Relaxed structures: ZrSnS2Se2

One point defect at a time was put into ZrSnS2Se2: Sn-on-Se antisite (next to 2 Sn and 1 Zr); Li interstitial; O interstitial. The perfect cell has 24 atoms. Its lattice was held, and the atoms relaxed.

A neutral Sn-on-Se antisite (next to 2 Sn and 1 Zr) in ZrSnS2Se2 (Pm), 24-atom cell, relaxed in PBE+D3(BJ) (VASP):
24
Lattice="-5.8972 0 6.5226 6.0127 0 6.6331 -5.955 7.3705 -0.0553" pbc="T T T"
Se -4.513 5.644 0.198
Zr -0.64 0 0.866
S -1.609 1.861 2.165
Se -4.349 3.764 3.092
Sn -5.966 5.671 4.409
Sn -0.011 1.7 4.465
S 4.334 0 5.345
S -7.332 3.704 5.438
S -1.377 3.666 5.493
S -1.597 0 5.834
Se -4.317 5.493 6.631
Se 1.638 1.877 6.686
Se -4.455 1.726 6.776
Zr 0.091 0 7.636
Zr -6.091 3.687 7.658
Zr -0.136 3.684 7.713
S -1.551 5.51 8.742
S -7.341 5.562 8.825
S -1.386 1.809 8.88
Sn -3.424 0 8.992
Se -4.291 3.607 9.67
Se 1.7 0 9.879
Sn -5.749 5.46 10.934
Sn 0.206 1.91 10.989

A neutral Li interstitial in ZrSnS2Se2 (Pm), 24-atom cell, relaxed in PBE+D3(BJ) (VASP):
25
Lattice="-5.8972 0 6.5226 6.0127 0 6.6331 -5.955 7.3705 -0.0553" pbc="T T T"
Se -4.338 5.528 0.153
Zr -0.225 0.007 1.072
S -1.494 1.833 2.248
Se -4.418 3.737 3.126
Se -4.418 7.318 3.126
Sn -6.085 5.528 4.346
Sn 0.128 1.845 4.428
Li -2.841 5.528 4.385
S -7.457 3.623 5.419
S -1.358 3.762 5.428
S -1.358 7.293 5.428
S -1.502 0.062 5.474
Se -4.37 1.84 6.62
Se -4.437 5.528 6.555
Se 1.585 1.845 6.676
Zr -6.137 3.672 7.596
Zr -0.167 3.678 7.65
Zr -0.182 0.013 7.652
S -1.516 5.528 8.747
S -1.437 1.852 8.825
S -7.333 5.528 8.799
Se -4.245 3.619 9.636
Se 1.71 0.066 9.691
Sn 0.185 1.84 11.006
Sn -5.464 5.528 10.99

A neutral O interstitial in ZrSnS2Se2 (Pm), 24-atom cell, relaxed in PBE+D3(BJ) (VASP):
25
Lattice="-5.8972 0 6.5226 6.0127 0 6.6331 -5.955 7.3705 -0.0553" pbc="T T T"
Se -4.418 5.528 0.131
Zr -0.268 0.161 1.175
S -1.555 1.926 2.274
Se -4.409 3.739 3.151
Se -4.409 7.316 3.151
Sn -6.012 5.528 4.349
Sn 0.214 1.845 4.527
S -1.44 0.127 5.417
S -7.395 3.558 5.362
S -1.236 3.831 5.435
S -1.236 7.224 5.435
Se -4.449 5.528 6.534
Se -4.392 1.945 6.738
Se 1.563 1.74 6.794
Zr -6.243 3.85 7.706
S -8.301 5.528 7.741
Zr -6.243 7.205 7.706
Zr -0.21 3.524 7.753
S -1.466 5.528 8.766
S -1.497 1.759 8.852
O -6.479 5.528 8.977
Se 1.752 0.113 9.742
Se -4.203 3.573 9.687
Sn -5.473 5.528 10.877
Sn 0.272 1.84 11.105
